Orthorhombic Pt3Rh2Al from first principles

Pt3Rh2Al was derived from Pt3Cu2Al (Cmmm) by replacing Cu by Rh.

How was it computed?
Structure relaxed by PBEsol in a DFT program. Relaxed separately: the hybrid HSE06, the machine-learned potential SevenNet-0 and the hybrid HISS.

Computing times, on virtual CPUs of a shared AMD EPYC server
Method | k-points | One run
PBEsol | 9×9×5 | 94 s on 1 CPU
r2SCAN | 9×9×5 | 86 s on 1 CPU
HISS | 9×9×5 | 57 s on 16 CPUs
HSE06 | 9×9×5 | 71 s on 16 CPUs
SevenNet-0 | n/a | under 1 s on 1 CPU
One run is the wall time to compute the 12-atom cell from scratch, at fixed geometry with those k-points, plus any analysis of its bands, orbitals and charges, which differs between methods.

HSE06 tends to make a metal's bands too wide and its moments too large, so a GGA is often nearer to measurement. HISS tends to make a metal's bands too wide and its moments too large, so a GGA is often nearer to measurement. HISS is a doubly range-separated hybrid on PBE, with exact exchange only at middle range. The density of states is a broadened average over interpolated bands, and can be 20% or more from the value at the Fermi level itself.

What does the calculation predict?
Property | Method and value
Formation energy (eV/atom) | PBEsol gives −0.384, HSE06 gives −0.470, SevenNet-0 gives −0.407
Volume per atom (Å³) | PBEsol gives 14.24, HSE06 gives 14.29, SevenNet-0 gives 14.75, HISS gives 14.16
Bulk modulus (GPa) | PBEsol gives 259, SevenNet-0 gives 185
Density of states within 0.4 eV of E_F (states/eV per atom) | PBEsol gives 1.11, HSE06 gives 0.79, HISS gives 0.67
Shear modulus (GPa) | PBEsol gives 102, SevenNet-0 gives 47
Debye temperature from elasticity (K) | PBEsol gives 349, SevenNet-0 gives 239

It has no band gap in PBEsol, and the states at the Fermi level are mainly Rh d and Pt d. It has none in HISS or HSE06 either.

What is known of its stability?
At 0 K, PBEsol finds no imaginary vibration at the zone centre, though SevenNet-0 finds it unstable, with imaginary vibration in a supercell of 48 atoms (down to 45i cm⁻¹).

Where are the atoms?
data_Pt3Rh2Al
_symmetry_space_group_name_H-M 'Cmmm'
_symmetry_Int_Tables_number 65
_cell_length_a 3.841
_cell_length_b 11.595
_cell_length_c 7.675
_cell_angle_alpha 90
_cell_angle_beta 90
_cell_angle_gamma 90
loop_
_atom_site_label
_atom_site_fract_x
_atom_site_fract_y
_atom_site_fract_z
Al1 0 0.1553 0.5
Rh1 0 0.5 0
Rh2 0 0.5 0.5
Rh3 0 0.1685 0
Pt1 0 0 0.2489
Pt2 0 0.3305 0.2594